Crystal record: Sr2CoIrIn4 (Amm2)

This crystal was derived from SrIrIn2 (Cmcm) by replacing 50% of the Ir by Co in an ordered pattern.

Our DFT code relaxed the cell in r2SCAN, with our DFT code's soft PAW datasets, plane waves to 500 eV, Gaussian smearing of 0.1 eV. A copy was also relaxed with the hybrid HSE06 (our DFT code) and PBEsol (our DFT code).

Computing times, on virtual CPUs of a shared AMD EPYC server
Method | k-points | One run
r2SCAN (our DFT code) | 9×9×5 | 3.1 min on 1 CPU
PBEsol (our DFT code) | 9×9×5 | 1.8 min on 1 CPU
v2-sregTM (VASP) | 9×9×5 | not given
r2SCAN+rVV10 (our DFT code) | 9×9×5 | 96 s on 1 CPU
HSE06 (our DFT code) | 7×7×4 | 94 s on 6 CPUs
One run is the wall time to compute the 8-atom cell from scratch, at fixed geometry with those k-points, plus any analysis of its bands, orbitals and charges, which differs between methods.

The properties listed below are for a state with no moment on Co. HSE06 tends to make a metal's bands too wide and its moments too large, so a GGA is often nearer to measurement. The density of states is a broadened average over interpolated bands, and can be 20% or more from the value at the Fermi level itself.

Formation energy (eV/atom): r2SCAN gives −0.332, HSE06 gives −0.235, PBEsol gives −0.292
Volume per atom (Å³): r2SCAN gives 23.87, HSE06 gives 23.79, PBEsol gives 23.01
Bulk modulus (GPa): PBEsol gives 58
Density of states within 0.4 eV of E_F (states/eV per atom): r2SCAN gives 0.69, HSE06 gives 0.51, PBEsol gives 0.72
Shear modulus (GPa): PBEsol gives 29
Debye temperature from elasticity (K): PBEsol gives 222

It has no band gap in r2SCAN. It has none in HSE06 either.

At 0 K, r2SCAN finds no imaginary vibration at the zone centre. Its r2SCAN energy of mixing from SrIrIn2 and SrCoIn2 in the Cmcm structure is +5 meV/atom.

The crystal is orthorhombic (Amm2). Its primitive cell in extended XYZ format, in Å:
8
Lattice="2.1869 -5.585 0 2.1869 5.585 0 0 0 7.818" pbc="T T T"
Sr 2.187 -4.985 1.955
Sr 2.187 4.944 5.864
In 2.187 -1.793 0.478
In 2.187 1.809 7.443
In 2.187 1.809 4.284
In 2.187 -1.793 3.431
Co 2.187 3.148 1.955
Ir 2.187 -3.138 5.864